Relaxed structures from a DFT study of W on Zn's site in ZnTe (F-43m)

They can include metastable forms and reference structures, such as a clean host or a free molecule. Learned potentials proposed many of the starting structures, and made any amorphous part.

A periodic cell (Te27WZn26, charge +4), relaxed in r2SCAN+rVV10:
54
Lattice="9.1221 0 -9.1221 0 9.1221 -9.1221 9.1221 9.1221 0" pbc="T T T"
Te 10.554 10.568 -16.822
Te 13.693 13.691 -16.685
Te 16.734 16.747 -16.737
Te 10.641 7.608 -13.652
Te 13.687 10.712 -13.679
Te 10.683 13.694 -13.667
Te 16.692 13.689 -13.691
Te 13.684 16.7 -13.683
Te 7.622 10.618 -13.647
Zn 6.104 6.113 -12.138
Zn 9.131 9.115 -12.117
Zn 12.13 12.149 -12.121
Te 13.676 13.688 -10.671
Te 10.628 4.59 -10.628
Te 7.603 7.603 -10.64
Te 13.651 7.603 -10.643
Te 4.595 10.618 -10.621
Te 10.637 10.631 -10.638
Te 16.793 10.588 -10.563
Te 7.612 13.638 -10.631
Te 10.638 16.749 -10.623
Zn 9.122 6.131 -9.122
Zn 6.126 9.115 -9.112
Zn 12.119 9.111 -9.134
Zn 9.12 12.118 -9.123
W 9.113 18.183 -9.131
Zn 5.963 3.162 -8.986
Zn 3.127 6.001 -8.998
Te 7.616 4.591 -7.616
Te 4.592 7.608 -7.601
Te 10.638 7.602 -7.606
Te 7.605 10.631 -7.606
Te 13.646 10.613 -7.625
Te 10.626 13.637 -7.616
Zn 3.052 3.053 -6.071
Zn 6.061 6.068 -6.059
Zn 12.141 6.118 -6.103
Zn 9.111 9.112 -6.125
Zn 6.122 12.149 -6.115
Zn 5.983 0.13 -5.981
Zn 0.119 6.003 -5.996
Zn 3.159 9.016 -5.963
Zn 8.986 3.181 -5.944
Te 4.558 4.542 -4.563
Te 7.601 7.603 -4.592
Te 10.619 10.615 -4.598
Zn 0.133 3.164 -3.159
Zn 3.141 0.131 -3.141
Zn 6.068 3.057 -3.051
Zn 9.008 6.01 -3.116
Zn 3.061 6.068 -3.061
Zn 5.979 9.018 -3.144
Zn 3.171 3.175 -0.136
Zn 6.001 6.005 -0.116

A periodic cell (Te27WZn26, charge +2, atomic moments summing to 1.7 μB), relaxed in r2SCAN+rVV10:
54
Lattice="9.1221 0 -9.1221 0 9.1221 -9.1221 9.1221 9.1221 0" pbc="T T T"
Te 10.616 10.63 -16.755
Te 13.677 13.674 -16.712
Te 16.685 16.695 -16.687
Te 10.644 7.608 -13.668
Te 7.612 10.635 -13.662
Te 13.682 10.671 -13.683
Te 10.657 13.674 -13.688
Te 16.712 13.676 -13.679
Te 13.682 16.713 -13.683
Zn 6.093 6.099 -12.149
Zn 9.126 9.123 -12.137
Zn 12.148 12.161 -12.144
Te 13.687 13.676 -10.651
Te 10.684 16.696 -10.675
Te 10.639 4.582 -10.638
Te 7.601 7.597 -10.643
Te 13.668 7.606 -10.644
Te 4.585 10.636 -10.632
Te 10.642 10.64 -10.643
Te 16.74 10.644 -10.619
Te 7.607 13.665 -10.637
Zn 9.122 6.113 -9.12
Zn 6.107 9.123 -9.117
Zn 12.139 9.122 -9.125
Zn 9.123 12.145 -9.121
W 9.115 18.172 -9.128
Zn 6.032 3.102 -9.038
Zn 3.103 6.036 -9.045
Te 7.606 4.582 -7.603
Te 4.578 7.607 -7.597
Te 10.642 7.598 -7.601
Te 7.601 10.64 -7.602
Te 13.659 10.634 -7.611
Te 10.636 13.665 -7.607
Zn 3.044 3.055 -6.074
Zn 6.072 6.083 -6.066
Zn 12.152 6.099 -6.092
Zn 9.117 9.121 -6.103
Zn 6.099 12.161 -6.096
Zn 6.024 0.092 -6.021
Zn 9.046 3.099 -6.032
Zn 0.073 6.036 -6.019
Zn 3.089 9.076 -6.032
Te 4.56 4.556 -4.562
Te 7.601 7.604 -4.571
Te 10.63 10.634 -4.582
Zn 3.101 0.092 -3.098
Zn 0.079 3.101 -3.087
Zn 9.058 6.034 -3.096
Zn 3.053 6.083 -3.051
Zn 6.035 9.077 -3.086
Zn 6.078 3.056 -3.045
Zn 3.09 3.099 -0.078
Zn 6.023 6.034 -0.07

A periodic cell (Te27WZn26), relaxed in r2SCAN+rVV10:
54
Lattice="9.1221 0 -9.1221 0 9.1221 -9.1221 9.1221 9.1221 0" pbc="T T T"
Te 10.635 10.634 -16.703
Te 13.676 13.674 -16.71
Te 16.71 16.69 -16.712
Zn 15.203 12.162 -15.199
Zn 15.191 18.236 -15.191
Te 10.638 7.595 -13.674
Te 7.594 10.631 -13.679
Te 13.674 10.656 -13.67
Te 10.642 13.68 -13.674
Te 16.712 13.675 -13.674
Te 13.675 16.718 -13.675
Zn 9.121 3.046 -12.162
Zn 6.077 6.088 -12.151
Zn 12.155 6.078 -12.155
Zn 9.115 9.126 -12.155
Zn 12.156 18.234 -12.152
Zn 12.148 12.17 -12.146
Te 10.636 4.552 -10.636
Te 7.598 7.597 -10.634
Te 13.67 7.593 -10.638
Te 4.551 10.633 -10.636
Te 10.635 10.634 -10.636
Te 16.706 10.633 -10.635
Te 7.591 13.662 -10.639
Te 13.676 13.678 -10.639
Te 10.63 16.694 -10.629
Zn 12.165 3.047 -9.118
Zn 6.062 3.053 -9.104
Zn 3.047 6.064 -9.099
Zn 9.118 6.084 -9.114
Zn 6.076 9.126 -9.115
Zn 12.157 9.126 -9.113
Zn 9.118 12.164 -9.113
W 9.108 18.211 -9.111
Te 7.597 4.556 -7.596
Te 4.559 7.593 -7.596
Te 10.635 7.596 -7.597
Te 7.596 10.634 -7.596
Te 13.678 10.632 -7.595
Te 10.639 13.664 -7.59
Zn 3.039 3.034 -6.068
Zn 9.103 3.057 -6.056
Zn 0.009 6.062 -6.057
Zn 6.076 6.079 -6.075
Zn 12.156 6.088 -6.075
Zn 3.058 9.106 -6.055
Zn 9.119 9.126 -6.072
Te 4.554 4.553 -4.554
Te 7.595 7.592 -4.561
Te 10.637 10.632 -4.55
Zn 6.057 9.104 -3.054
Zn 6.071 3.034 -3.037
Zn 9.101 6.064 -3.046
Zn 6.059 6.06 -0.011

A periodic cell (Te27WZn26, atomic moments summing to 1.6 μB), relaxed in r2SCAN+rVV10:
54
Lattice="9.1221 0 -9.1221 0 9.1221 -9.1221 9.1221 9.1221 0" pbc="T T T"
Te 16.772 16.737 -16.772
Te 13.688 13.687 -16.716
Te 10.753 10.653 -16.588
Zn 15.222 18.219 -15.221
Te 10.643 7.581 -13.662
Te 7.599 10.633 -13.684
Te 13.684 10.674 -13.682
Te 10.652 13.691 -13.68
Te 16.718 13.687 -13.683
Te 13.681 16.732 -13.681
Zn 6.078 6.095 -12.159
Zn 9.124 9.132 -12.158
Zn 12.155 12.172 -12.154
Zn 12.139 18.218 -12.143
Te 16.639 10.611 -10.752
Te 10.638 4.542 -10.628
Te 7.604 7.599 -10.64
Te 13.68 7.59 -10.64
Te 4.556 10.632 -10.645
Te 10.641 10.642 -10.639
Te 7.597 13.679 -10.646
Te 13.676 13.686 -10.648
Te 10.579 16.735 -10.606
W 9.141 0.167 -9.105
Zn 9.122 6.088 -9.118
Zn 6.081 9.131 -9.12
Zn 12.165 9.129 -9.122
Zn 3.07 12.171 -9.122
Zn 9.121 12.175 -9.121
Zn 15.185 12.158 -9.133
Zn 6.09 15.209 -9.119
Zn 12.147 15.214 -9.127
Te 7.602 4.537 -7.618
Te 4.564 7.588 -7.607
Te 10.641 7.599 -7.603
Te 7.602 10.641 -7.604
Te 13.686 10.634 -7.603
Te 10.643 13.678 -7.599
Zn 3.043 3.042 -6.08
Zn 0.01 6.085 -6.076
Zn 6.079 6.065 -6.098
Zn 12.168 6.096 -6.081
Zn 9.12 9.129 -6.081
Zn 6.09 12.172 -6.088
Zn 9.098 3.072 -6.042
Zn 3.113 9.066 -6.002
Te 4.56 4.553 -4.561
Te 7.596 7.58 -4.583
Te 10.641 10.636 -4.561
Zn 0.019 3.062 -3.066
Zn 9.109 6.079 -3.05
Zn 6.016 9.073 -3.114
Zn 6.081 3.04 -3.04
Zn 3.044 6.068 -3.024

A periodic cell (Te27WZn26, charge -2), relaxed in r2SCAN+rVV10:
54
Lattice="9.1221 0 -9.1221 0 9.1221 -9.1221 9.1221 9.1221 0" pbc="T T T"
Zn 15.241 15.243 -18.194
W 9.281 9.377 -18.065
Te 16.825 16.821 -16.873
Te 13.686 13.7 -16.719
Te 10.844 10.733 -16.48
Zn 18.153 15.242 -15.278
Zn 15.252 18.156 -15.272
Zn 15.176 12.179 -15.194
Zn 12.172 15.206 -15.19
Zn 9.108 12.188 -15.143
Te 10.61 7.537 -13.672
Te 7.581 10.612 -13.69
Te 13.672 10.648 -13.681
Te 10.646 13.713 -13.66
Te 16.713 13.681 -13.689
Te 13.679 16.746 -13.683
Zn 9.122 9.122 -12.169
Zn 15.177 9.145 -12.171
Zn 12.16 12.177 -12.177
Zn 15.182 15.198 -12.18
Zn 12.134 6.046 -12.132
Zn 6.065 12.121 -12.148
Zn 18.145 12.098 -12.148
Zn 9.148 15.241 -12.113
Zn 12.075 18.135 -12.112
Te 7.569 13.672 -10.655
Te 10.608 4.5 -10.64
Te 7.595 7.587 -10.637
Te 13.676 7.572 -10.648
Te 16.73 10.512 -10.619
Te 4.524 10.601 -10.647
Te 10.636 10.639 -10.642
Te 13.672 13.68 -10.647
Te 10.471 16.816 -10.529
Zn 15.207 12.105 -9.203
Zn 12.076 15.238 -9.214
Zn 9.117 6.054 -9.113
Zn 6.058 9.121 -9.11
Zn 12.177 9.117 -9.126
Zn 3.064 12.162 -9.109
Zn 9.104 12.189 -9.123
Te 7.585 4.512 -7.614
Te 4.55 7.538 -7.624
Te 10.63 7.593 -7.602
Te 7.587 10.636 -7.597
Te 13.687 10.63 -7.6
Te 10.633 13.683 -7.601
Zn 6.082 6.052 -6.093
Zn 9.101 9.117 -6.054
Zn 12.139 12.143 -6.093
Zn 3.104 8.995 -6.002
Te 4.545 4.529 -4.557
Te 7.574 7.573 -4.555
Te 10.632 10.625 -4.548

A periodic cell (Te27WZn26, charge -2, atomic moments summing to 1.4 μB), relaxed in r2SCAN+rVV10:
54
Lattice="9.1221 0 -9.1221 0 9.1221 -9.1221 9.1221 9.1221 0" pbc="T T T"
Zn 12.172 12.168 -18.198
Zn 15.257 15.217 -18.193
Te 16.829 16.756 -16.82
Te 13.696 13.703 -16.711
Te 10.71 10.667 -16.645
Zn 18.2 15.211 -15.251
Zn 15.27 18.16 -15.268
Zn 9.159 12.171 -15.188
Zn 15.193 12.181 -15.189
Zn 12.188 15.218 -15.182
Te 10.637 7.571 -13.695
Te 7.597 10.632 -13.702
Te 13.689 10.654 -13.676
Te 10.661 13.702 -13.674
Te 16.708 13.706 -13.691
Te 13.682 16.776 -13.683
Zn 9.128 9.125 -12.186
Zn 6.078 12.139 -12.159
Zn 12.176 12.18 -12.172
Zn 18.201 12.167 -12.177
Zn 15.18 15.219 -12.181
Zn 12.147 6.081 -12.143
Zn 9.171 15.212 -12.116
Zn 12.095 18.16 -12.098
Te 16.666 10.656 -10.71
Te 7.592 13.665 -10.651
Te 13.668 13.707 -10.651
Te 10.636 4.531 -10.638
Te 7.601 7.6 -10.643
Te 13.696 7.571 -10.634
Te 4.535 10.63 -10.642
Te 10.647 10.637 -10.648
Te 10.533 16.758 -10.546
Zn 15.195 12.165 -9.174
Zn 12.105 15.219 -9.168
W 9.127 0.163 -9.114
Zn 9.122 6.069 -9.122
Zn 6.056 9.125 -9.116
Zn 12.186 9.126 -9.127
Zn 9.122 12.179 -9.121
Te 7.603 4.532 -7.61
Te 4.545 7.573 -7.608
Te 10.643 7.599 -7.602
Te 7.595 10.637 -7.597
Te 13.708 10.631 -7.605
Te 10.654 13.661 -7.59
Zn 6.097 6.082 -6.099
Zn 3.063 9.119 -6.055
Zn 9.116 9.125 -6.059
Zn 12.171 12.136 -6.079
Te 4.562 4.555 -4.56
Te 7.608 7.57 -4.551
Te 10.642 10.631 -4.542
Zn 6.069 9.111 -3.054

A periodic cell (Te27WZn26, charge -4), relaxed in r2SCAN+rVV10:
54
Lattice="9.1221 0 -9.1221 0 9.1221 -9.1221 9.1221 9.1221 0" pbc="T T T"
Zn 12.139 12.06 -18.163
Zn 15.294 15.307 -18.106
Te 16.903 16.957 -16.889
Te 13.684 13.686 -16.736
Te 10.811 10.583 -16.511
Zn 18.127 15.303 -15.294
Zn 15.264 18.149 -15.263
Zn 9.176 12.087 -15.192
Zn 15.184 12.196 -15.19
Zn 12.178 15.167 -15.186
Te 10.624 7.539 -13.652
Te 7.575 10.628 -13.665
Te 13.71 10.698 -13.65
Te 10.633 13.694 -13.664
Te 16.718 13.706 -13.699
Te 13.674 16.744 -13.683
Zn 9.12 9.107 -12.174
Zn 12.173 12.195 -12.173
Zn 15.179 15.178 -12.181
Zn 12.074 5.996 -12.078
Zn 6.08 12.186 -12.131
Zn 9.245 15.294 -12.052
Zn 12.082 18.13 -12.088
Te 16.564 10.558 -10.786
Te 10.588 4.386 -10.615
Te 13.657 7.531 -10.616
Te 7.605 7.56 -10.627
Te 4.552 10.615 -10.649
Te 10.638 10.643 -10.637
Te 7.592 13.732 -10.629
Te 13.655 13.713 -10.634
Te 10.445 16.959 -10.445
Zn 15.164 12.074 -9.225
Zn 12.056 15.309 -9.231
W 9.123 0.478 -9.091
Zn 9.107 5.964 -9.125
Zn 6.057 9.104 -9.109
Zn 12.17 9.101 -9.122
Zn 9.127 12.229 -9.108
Te 7.609 4.395 -7.642
Te 4.575 7.542 -7.602
Te 10.619 7.545 -7.614
Te 7.6 10.641 -7.599
Te 13.668 10.621 -7.585
Te 10.653 13.726 -7.58
Zn 6.149 6.005 -6.152
Zn 3.028 3.053 -6.071
Zn 9.111 9.099 -6.063
Zn 3.145 9.035 -5.959
Te 7.623 7.529 -4.572
Te 10.644 10.614 -4.558
Te 4.558 4.583 -4.549
Zn 6.003 9.013 -3.111
Zn 9.006 12.066 -3.062

A periodic cell (Te27WZn26, charge -3, atomic moments summing to 0.7 μB), relaxed in r2SCAN+rVV10:
54
Lattice="9.1221 0 -9.1221 0 9.1221 -9.1221 9.1221 9.1221 0" pbc="T T T"
Zn 12.169 12.11 -18.176
Zn 15.285 15.269 -18.129
Te 16.883 16.895 -16.887
Te 13.692 13.69 -16.717
Te 10.791 10.63 -16.538
Zn 18.133 15.272 -15.292
Zn 15.269 18.144 -15.27
Zn 9.163 12.13 -15.17
Zn 15.181 12.183 -15.18
Zn 12.184 15.182 -15.179
Te 10.619 7.538 -13.672
Te 7.584 10.619 -13.679
Te 13.685 10.662 -13.664
Te 10.647 13.7 -13.66
Te 16.712 13.703 -13.695
Te 13.674 16.756 -13.678
Zn 9.126 9.111 -12.171
Zn 18.152 12.102 -12.18
Zn 12.174 12.187 -12.167
Zn 15.174 15.188 -12.18
Zn 12.111 6.032 -12.113
Zn 6.09 12.15 -12.132
Zn 9.216 15.266 -12.07
Zn 12.078 18.137 -12.085
Te 16.608 10.568 -10.756
Te 10.614 4.452 -10.628
Te 13.672 7.537 -10.623
Te 7.6 7.57 -10.63
Te 4.544 10.614 -10.642
Te 10.641 10.639 -10.64
Te 7.589 13.702 -10.638
Te 13.66 13.707 -10.633
Te 10.455 16.894 -10.473
Zn 15.18 12.098 -9.209
Zn 12.057 15.278 -9.223
W 9.148 0.39 -9.08
Zn 9.111 6.005 -9.114
Zn 6.058 9.11 -9.103
Zn 12.174 9.107 -9.123
Zn 9.12 12.209 -9.114
Te 7.591 4.456 -7.615
Te 4.551 7.543 -7.606
Te 10.627 7.564 -7.603
Te 7.595 10.639 -7.594
Te 13.684 10.619 -7.594
Te 10.645 13.701 -7.588
Zn 6.105 6.032 -6.114
Zn 9.106 9.105 -6.056
Zn 12.143 12.147 -6.091
Zn 3.108 9.046 -5.988
Te 4.55 4.536 -4.55
Te 7.603 7.537 -4.558
Te 10.639 10.618 -4.551
Zn 6.016 9.051 -3.091

A periodic cell (Te27WZn26, charge -1, atomic moments summing to 0.7 μB), relaxed in r2SCAN+rVV10:
54
Lattice="9.1221 0 -9.1221 0 9.1221 -9.1221 9.1221 9.1221 0" pbc="T T T"
Zn 12.182 12.161 -18.217
Zn 15.219 15.219 -18.213
Te 16.775 16.752 -16.785
Te 13.685 13.69 -16.711
Te 10.737 10.66 -16.599
Zn 9.126 12.17 -15.159
Zn 15.192 12.169 -15.194
Zn 12.162 15.21 -15.19
Zn 18.205 15.213 -15.226
Zn 15.224 18.186 -15.228
Te 10.627 7.566 -13.67
Te 7.587 10.621 -13.683
Te 13.679 10.651 -13.67
Te 10.644 13.694 -13.664
Te 16.713 13.681 -13.684
Te 13.672 16.734 -13.673
Zn 9.119 9.123 -12.164
Zn 6.074 12.146 -12.152
Zn 18.208 12.144 -12.168
Zn 12.156 12.172 -12.156
Zn 15.191 15.205 -12.166
Zn 12.147 6.06 -12.142
Zn 9.132 15.217 -12.134
Zn 12.117 18.188 -12.125
Te 16.665 10.602 -10.688
Te 10.626 4.522 -10.631
Te 7.597 7.592 -10.635
Te 13.671 7.578 -10.638
Te 4.543 10.621 -10.64
Te 10.635 10.637 -10.638
Te 7.586 13.671 -10.642
Te 13.671 13.685 -10.643
Te 10.56 16.752 -10.579
Zn 12.124 15.217 -9.15
W 9.153 0.137 -9.075
Zn 9.116 6.066 -9.114
Zn 6.063 9.12 -9.112
Zn 12.166 9.124 -9.12
Zn 15.184 12.146 -9.149
Zn 9.112 12.176 -9.116
Te 7.595 4.524 -7.601
Te 4.553 7.569 -7.598
Te 10.632 7.594 -7.6
Te 7.59 10.634 -7.597
Te 13.684 10.625 -7.595
Te 10.638 13.674 -7.595
Zn 6.082 6.061 -6.084
Zn 9.109 9.122 -6.066
Zn 12.15 12.147 -6.083
Zn 3.084 9.068 -6.015
Te 4.548 4.539 -4.557
Te 7.59 7.576 -4.561
Te 10.636 10.624 -4.551
Zn 6.044 9.097 -3.067

A periodic cell (Te27WZn26, charge -1, atomic moments summing to 2.3 μB), relaxed in r2SCAN+rVV10:
54
Lattice="9.1221 0 -9.1221 0 9.1221 -9.1221 9.1221 9.1221 0" pbc="T T T"
Zn 12.171 12.172 -18.222
Te 16.82 16.681 -16.806
Te 13.675 13.692 -16.704
Te 10.692 10.695 -16.636
Zn 15.269 18.139 -15.264
Zn 12.167 9.113 -15.185
Zn 15.188 12.172 -15.187
Zn 12.169 15.221 -15.177
Te 10.631 7.577 -13.685
Te 7.587 10.615 -13.703
Te 13.677 10.637 -13.679
Te 10.647 13.689 -13.672
Te 16.702 13.697 -13.677
Te 13.673 16.762 -13.671
Zn 9.118 3.068 -12.179
Zn 9.12 9.126 -12.171
Zn 6.062 12.122 -12.164
Zn 12.166 12.166 -12.162
Zn 15.18 15.222 -12.162
Zn 12.156 6.086 -12.144
Zn 9.129 15.182 -12.133
Zn 12.079 18.143 -12.081
Te 16.655 10.694 -10.718
Te 10.636 4.55 -10.63
Te 7.594 7.602 -10.637
Te 13.695 7.577 -10.626
Te 4.522 10.616 -10.639
Te 10.642 10.632 -10.64
Te 7.58 13.644 -10.649
Te 13.676 13.686 -10.643
Te 10.53 16.683 -10.539
W 9.109 0.132 -9.114
Zn 9.118 6.087 -9.114
Zn 6.055 9.126 -9.11
Zn 12.177 9.124 -9.116
Zn 9.115 12.165 -9.113
Zn 15.185 12.172 -9.121
Zn 6.106 15.184 -9.093
Zn 12.127 15.183 -9.134
Te 7.595 4.554 -7.6
Te 4.536 7.575 -7.604
Te 10.638 7.602 -7.593
Te 7.586 10.633 -7.588
Te 13.707 10.615 -7.589
Te 10.648 13.644 -7.579
Zn 6.076 6.085 -6.081
Zn 9.111 9.127 -6.056
Zn 12.17 12.123 -6.062
Zn 9.108 15.184 -6.092
Zn 9.109 3.066 -6.049
Te 4.554 4.545 -4.554
Te 7.601 7.574 -4.544
Te 10.638 10.617 -4.526
Zn 6.066 9.111 -3.049

A periodic cell (Te27WZn26, charge +1, atomic moments summing to 0.9 μB), relaxed in r2SCAN+rVV10:
54
Lattice="9.1221 0 -9.1221 0 9.1221 -9.1221 9.1221 9.1221 0" pbc="T T T"
Te 10.629 10.646 -16.726
Te 13.678 13.676 -16.714
Te 16.693 16.699 -16.705
Te 10.642 7.603 -13.674
Te 7.604 10.636 -13.675
Te 13.682 10.665 -13.683
Te 10.655 13.682 -13.68
Te 16.713 13.682 -13.684
Te 13.682 16.708 -13.683
Zn 6.088 6.095 -12.15
Zn 9.124 9.13 -12.149
Zn 12.154 12.165 -12.146
Te 10.674 16.704 -10.659
Te 10.641 4.57 -10.638
Te 7.603 7.602 -10.641
Te 13.68 7.601 -10.64
Te 4.564 10.638 -10.641
Te 10.642 10.64 -10.639
Te 16.733 10.648 -10.644
Te 7.601 13.67 -10.644
Te 13.686 13.678 -10.65
Zn 6.062 3.068 -9.092
Zn 3.072 6.055 -9.092
Zn 9.122 6.101 -9.119
Zn 6.089 9.129 -9.122
Zn 12.157 9.129 -9.118
Zn 9.123 12.161 -9.12
W 9.117 18.196 -9.123
Te 7.603 4.567 -7.604
Te 4.564 7.601 -7.603
Te 10.641 7.602 -7.601
Te 7.602 10.64 -7.603
Te 13.68 10.638 -7.603
Te 10.643 13.671 -7.601
Zn 3.046 3.048 -6.073
Zn 6.076 6.085 -6.077
Zn 12.157 6.095 -6.09
Zn 3.069 9.097 -6.052
Zn 9.121 9.129 -6.09
Zn 6.092 12.166 -6.093
Zn 6.049 0.039 -6.046
Zn 9.073 3.09 -6.038
Zn 0.048 6.053 -6.043
Te 4.561 4.559 -4.561
Te 7.602 7.601 -4.568
Te 10.639 10.636 -4.569
Zn 3.075 0.039 -3.074
Zn 0.053 3.09 -3.079
Zn 9.08 6.053 -3.073
Zn 6.054 9.098 -3.069
Zn 6.078 3.048 -3.046
Zn 3.049 6.085 -3.042
Zn 3.062 3.069 -0.029
Zn 6.051 6.053 -0.028

A periodic cell (Te27WZn26, charge +3, atomic moments summing to 0.9 μB), relaxed in r2SCAN+rVV10:
54
Lattice="9.1221 0 -9.1221 0 9.1221 -9.1221 9.1221 9.1221 0" pbc="T T T"
Te 10.612 10.58 -16.789
Te 13.675 13.676 -16.704
Te 16.686 16.727 -16.722
Te 10.64 7.6 -13.657
Te 7.622 10.621 -13.652
Te 13.682 10.677 -13.681
Te 10.683 13.687 -13.67
Te 16.687 13.685 -13.694
Te 13.684 16.718 -13.683
Zn 6.091 6.111 -12.143
Zn 9.134 9.116 -12.121
Zn 12.152 12.149 -12.126
Te 13.692 13.676 -10.652
Te 10.628 4.59 -10.634
Te 7.599 7.6 -10.642
Te 13.669 7.606 -10.64
Te 4.59 10.629 -10.634
Te 10.644 10.636 -10.64
Te 16.747 10.595 -10.591
Te 7.611 13.651 -10.633
Te 10.69 16.729 -10.64
Zn 9.123 6.131 -9.121
Zn 6.113 9.12 -9.115
Zn 12.133 9.119 -9.128
Zn 9.12 12.127 -9.123
W 9.117 18.184 -9.128
Zn 6.01 3.122 -9.009
Zn 3.109 6.017 -9.028
Te 7.615 4.59 -7.61
Te 4.576 7.607 -7.604
Te 10.645 7.6 -7.603
Te 7.599 10.636 -7.604
Te 13.652 10.628 -7.611
Te 10.629 13.649 -7.615
Zn 3.034 3.061 -6.065
Zn 6.064 6.078 -6.069
Zn 12.155 6.116 -6.098
Zn 9.109 9.114 -6.119
Zn 6.096 12.147 -6.109
Zn 6.014 0.106 -6.012
Zn 8.999 3.168 -5.957
Zn 0.1 6.016 -6.01
Zn 3.109 9.045 -6.001
Te 4.559 4.552 -4.562
Te 7.603 7.599 -4.586
Te 10.62 10.619 -4.591
Zn 0.117 3.157 -3.152
Zn 3.11 0.105 -3.109
Zn 6.085 3.063 -3.056
Zn 9.03 6.024 -3.103
Zn 6.019 9.049 -3.114
Zn 3.061 6.078 -3.05
Zn 3.119 3.13 -0.111
Zn 6.016 6.017 -0.086

A periodic cell (Te27WZn26, charge -1, atomic moments summing to 0.9 μB), relaxed in r2SCAN+rVV10:
54
Lattice="9.1221 0 -9.1221 0 9.1221 -9.1221 9.1221 9.1221 0" pbc="T T T"
Zn 12.121 12.115 -18.162
Zn 15.225 15.259 -18.095
Te 10.568 10.509 -16.845
Te 16.848 16.893 -16.818
Te 13.716 13.665 -16.719
Zn 9.216 12.083 -15.288
Zn 18.202 15.274 -15.25
Zn 12.139 9.218 -15.237
Zn 15.246 12.183 -15.164
Zn 12.215 15.215 -15.194
Te 10.659 7.618 -13.685
Te 13.743 10.62 -13.65
Te 7.613 10.668 -13.685
Te 10.706 13.619 -13.729
Te 16.761 13.698 -13.654
Te 13.693 16.756 -13.667
Zn 6.084 6.095 -12.154
Zn 9.13 9.141 -12.173
Zn 9.297 15.177 -12.208
Zn 12.176 6.121 -12.128
Zn 15.304 9.299 -12.059
Zn 18.207 12.113 -12.091
Zn 12.22 12.169 -12.139
Te 10.667 4.555 -10.626
Te 7.615 7.607 -10.633
Te 13.693 7.657 -10.585
Te 4.564 10.658 -10.643
Te 10.648 10.654 -10.634
Te 7.671 13.728 -10.641
Te 13.702 13.694 -10.605
Te 10.509 16.813 -10.571
Te 16.956 10.538 -10.391
Zn 12.101 15.258 -9.151
Zn 9.133 6.073 -9.112
Zn 6.074 9.136 -9.118
Zn 12.163 9.169 -9.068
Zn 15.256 12.112 -9.144
Zn 9.155 12.199 -9.088
Te 7.62 4.549 -7.581
Te 4.56 7.604 -7.594
Te 10.654 7.595 -7.583
Te 7.617 10.643 -7.596
Te 13.682 10.68 -7.573
Te 10.651 13.714 -7.576
Zn 6.112 0.008 -6.119
Zn 3.055 3.095 -6.053
Zn 6.108 6.104 -6.069
Zn 9.162 9.151 -6.054
Te 4.578 4.6 -4.534
Te 7.671 7.604 -4.523
Te 10.654 10.678 -4.546
Zn 6.104 3.087 -3.025
Zn 12.105 9.121 -3.003
W 7.652 7.682 -1.436

A periodic cell (Te27WZn26, charge -1, atomic moments summing to 1 μB), relaxed in r2SCAN+rVV10:
54
Lattice="9.1221 0 -9.1221 0 9.1221 -9.1221 9.1221 9.1221 0" pbc="T T T"
Zn 12.07 12.142 -18.104
W 17.758 17.683 -17.77
Te 10.487 10.459 -16.764
Te 13.67 13.691 -16.809
Te 16.235 16.3 -16.262
Zn 9.077 12.093 -15.21
Zn 15.174 12.318 -15.173
Zn 12.201 15.123 -15.237
Zn 12.149 9.159 -15.138
Te 10.643 7.558 -13.671
Te 13.709 10.669 -13.704
Te 10.665 13.587 -13.728
Te 16.806 13.701 -13.679
Te 7.552 10.627 -13.61
Te 13.527 16.693 -13.533
Zn 9.1 9.067 -12.155
Zn 12.157 12.101 -12.15
Zn 9.197 15.12 -12.212
Zn 15.236 15.127 -12.2
Zn 15.149 9.157 -12.147
Zn 18.118 12.151 -12.088
Te 13.665 7.56 -10.654
Te 7.628 13.634 -10.684
Te 13.738 13.584 -10.662
Te 10.61 4.517 -10.612
Te 7.558 7.575 -10.621
Te 4.489 10.638 -10.572
Te 10.631 10.575 -10.628
Te 16.775 10.469 -10.502
Te 10.514 16.666 -10.5
Zn 12.234 15.124 -9.186
Zn 9.12 6.083 -9.117
Zn 6.074 9.145 -9.092
Zn 12.163 9.068 -9.096
Zn 15.228 12.09 -9.076
Zn 9.126 12.152 -9.115
Te 7.588 4.542 -7.582
Te 4.534 7.59 -7.594
Te 10.622 7.576 -7.559
Te 13.619 10.627 -7.555
Te 7.575 10.675 -7.573
Te 10.698 13.635 -7.629
Zn 0.8 6.958 -7.048
Zn 6.071 6.098 -6.065
Zn 9.095 9.142 -6.072
Zn 2.993 3.031 -6.006
Zn 5.882 0.083 -5.877
Te 4.555 4.538 -4.553
Te 7.603 7.582 -4.528
Te 10.578 10.638 -4.498
Zn 6.005 3.035 -2.978
Zn 3.021 6.026 -3.025
Zn 2.891 0.006 -2.892
Zn 7.054 6.981 -0.837
